Relaxed structures: HfPt3Se6Te2

In HfPt3Se6Te2, one Se atom in 18 (site 2 of 6) was replaced by P or Bi. All runs used one cell of 36 atoms, in which the atoms and the lattice relaxed.

HfPt3Se6Te2 (P3m1), relaxed in r2SCAN+D3(BJ):
{"group": "P3m1", "cell": {"a": 3.807, "c": 22.323}, "sites": [["Hf", "1a", 0, 0, 0.2473], ["Pt", "1a", 0, 0, 0.5224], ["Pt", "1a", 0, 0, 0.7461], ["Pt", "1a", 0, 0, 0.9877], ["Se", "1b", "1/3", "2/3", 0.0468], ["Se", "1b", "1/3", "2/3", 0.3167], ["Se", "1b", "1/3", "2/3", 0.5806], ["Se", "1b", "1/3", "2/3", 0.8022], ["Se", "1c", "2/3", "1/3", 0.1789], ["Se", "1c", "2/3", "1/3", 0.6896], ["Te", "1c", "2/3", "1/3", 0.4576], ["Te", "1c", "2/3", "1/3", 0.9242]]}

HfPt3Se6Te2 (P3m1), relaxed in HSE06+D3(BJ):
{"group": "P3m1", "cell": {"a": 3.778, "c": 20.886}, "sites": [["Hf", "1a", 0, 0, 0.7528], ["Pt", "1a", 0, 0, 0.0147], ["Pt", "1a", 0, 0, 0.2523], ["Pt", "1a", 0, 0, 0.4762], ["Se", "1b", "1/3", "2/3", 0.1936], ["Se", "1b", "1/3", "2/3", 0.4153], ["Se", "1b", "1/3", "2/3", 0.6783], ["Se", "1b", "1/3", "2/3", 0.953], ["Se", "1c", "2/3", "1/3", 0.3117], ["Se", "1c", "2/3", "1/3", 0.8261], ["Te", "1c", "2/3", "1/3", 0.0816], ["Te", "1c", "2/3", "1/3", 0.5444]]}

P substituting for Se (site 2 of 6) in HfPt3Se6Te2 (P3m1), 1 in 18, relaxed in r2SCAN+D3(BJ):
{"group": "P31m", "cell": {"a": 6.599, "c": 22.011}, "sites": [["Hf", "3c", 0, 0.3336, 0.2438], ["P", "1a", 0, 0, 0.0391], ["Pt", "3c", 0, 0.3281, 0.9911], ["Pt", "3c", 0, 0.3335, 0.5218], ["Pt", "3c", 0, 0.3337, 0.7489], ["Se", "1a", 0, 0, 0.3139], ["Se", "1a", 0, 0, 0.5808], ["Se", "1a", 0, 0, 0.8063], ["Se", "2b", "1/3", "2/3", 0.0497], ["Se", "2b", "1/3", "2/3", 0.3139], ["Se", "2b", "1/3", "2/3", 0.5807], ["Se", "2b", "1/3", "2/3", 0.8056], ["Se", "3c", 0, 0.668, 0.1743], ["Se", "3c", 0, 0.6682, 0.6918], ["Te", "3c", 0, 0.6668, 0.4563], ["Te", "3c", 0, 0.6709, 0.9255]]}

P substituting for Se (site 2 of 6) in HfPt3Se6Te2 (P3m1), 1 in 18, relaxed in rVV10:
{"group": "P31m", "cell": {"a": 6.729, "c": 22.108}, "sites": [["Hf", "3c", 0, 0.3337, 0.2445], ["P", "1a", 0, 0, 0.0422], ["Pt", "3c", 0, 0.3269, 0.9936], ["Pt", "3c", 0, 0.3335, 0.5195], ["Pt", "3c", 0, 0.3337, 0.7483], ["Se", "1a", 0, 0, 0.3152], ["Se", "1a", 0, 0, 0.5798], ["Se", "1a", 0, 0, 0.8071], ["Se", "2b", "1/3", "2/3", 0.053], ["Se", "2b", "1/3", "2/3", 0.3152], ["Se", "2b", "1/3", "2/3", 0.5796], ["Se", "2b", "1/3", "2/3", 0.8062], ["Se", "3c", 0, 0.6682, 0.1744], ["Se", "3c", 0, 0.6683, 0.6899], ["Te", "3c", 0, 0.6669, 0.4528], ["Te", "3c", 0, 0.6703, 0.9262]]}

P substituting for Se (site 2 of 6) in HfPt3Se6Te2 (P3m1), 1 in 18, relaxed in HSE06+D3(BJ):
{"group": "P31m", "cell": {"a": 6.542, "c": 20.724}, "sites": [["Hf", "3c", 0, 0.334, 0.2446], ["P", "1a", 0, 0, 0.0416], ["Pt", "3c", 0, 0.3294, 0.9895], ["Pt", "3c", 0, 0.3336, 0.5226], ["Pt", "3c", 0, 0.3339, 0.7489], ["Se", "1a", 0, 0, 0.3195], ["Se", "1a", 0, 0, 0.5841], ["Se", "1a", 0, 0, 0.8089], ["Se", "2b", "1/3", "2/3", 0.0504], ["Se", "2b", "1/3", "2/3", 0.3196], ["Se", "2b", "1/3", "2/3", 0.584], ["Se", "2b", "1/3", "2/3", 0.808], ["Se", "3c", 0, 0.6683, 0.6894], ["Se", "3c", 0, 0.6693, 0.1705], ["Te", "3c", 0, 0.6669, 0.4539], ["Te", "3c", 0, 0.6709, 0.9213]]}

Bi substituting for Se (site 2 of 6) in HfPt3Se6Te2 (P3m1), 1 in 18, relaxed in r2SCAN+D3(BJ):
{"group": "P31m", "cell": {"a": 6.617, "c": 22.304}, "sites": [["Bi", "1a", 0, 0, 0.947], ["Hf", "3c", 0, 0.6667, 0.7504], ["Pt", "3c", 0, 0.659, 0.0181], ["Pt", "3c", 0, 0.6659, 0.2531], ["Pt", "3c", 0, 0.6664, 0.4762], ["Se", "1a", 0, 0, 0.1965], ["Se", "1a", 0, 0, 0.4181], ["Se", "1a", 0, 0, 0.6814], ["Se", "2b", "1/3", "2/3", 0.1974], ["Se", "2b", "1/3", "2/3", 0.4183], ["Se", "2b", "1/3", "2/3", 0.6815], ["Se", "2b", "1/3", "2/3", 0.9584], ["Se", "3c", 0, 0.3311, 0.3092], ["Se", "3c", 0, 0.3331, 0.819], ["Te", "3c", 0, 0.3197, 0.0821], ["Te", "3c", 0, 0.333, 0.5405]]}

Bi substituting for Se (site 2 of 6) in HfPt3Se6Te2 (P3m1), 1 in 18, relaxed in rVV10:
{"group": "P31m", "cell": {"a": 6.75, "c": 22.374}, "sites": [["Bi", "1a", 0, 0, 0.942], ["Hf", "3c", 0, 0.6668, 0.75], ["Pt", "3c", 0, 0.6591, 0.0142], ["Pt", "3c", 0, 0.6658, 0.254], ["Pt", "3c", 0, 0.6663, 0.4792], ["Se", "1a", 0, 0, 0.196], ["Se", "1a", 0, 0, 0.4197], ["Se", "1a", 0, 0, 0.6804], ["Se", "2b", "1/3", "2/3", 0.1969], ["Se", "2b", "1/3", "2/3", 0.42], ["Se", "2b", "1/3", "2/3", 0.6807], ["Se", "2b", "1/3", "2/3", 0.9538], ["Se", "3c", 0, 0.3309, 0.3114], ["Se", "3c", 0, 0.333, 0.8195], ["Te", "3c", 0, 0.3193, 0.0801], ["Te", "3c", 0, 0.333, 0.5446]]}

Bi substituting for Se (site 2 of 6) in HfPt3Se6Te2 (P3m1), 1 in 18, relaxed in HSE06+D3(BJ):
{"group": "P31m", "cell": {"a": 6.559, "c": 21.009}, "sites": [["Bi", "1a", 0, 0, 0.055], ["Hf", "3c", 0, 0.3332, 0.2504], ["Pt", "3c", 0, 0.3337, 0.5243], ["Pt", "3c", 0, 0.3347, 0.7464], ["Pt", "3c", 0, 0.3425, 0.9816], ["Se", "1a", 0, 0, 0.3241], ["Se", "1a", 0, 0, 0.5848], ["Se", "1a", 0, 0, 0.8056], ["Se", "2b", "1/3", "2/3", 0.0437], ["Se", "2b", "1/3", "2/3", 0.3239], ["Se", "2b", "1/3", "2/3", 0.5845], ["Se", "2b", "1/3", "2/3", 0.8046], ["Se", "3c", 0, 0.6668, 0.1771], ["Se", "3c", 0, 0.6693, 0.6879], ["Te", "3c", 0, 0.6669, 0.4569], ["Te", "3c", 0, 0.6805, 0.9145]]}
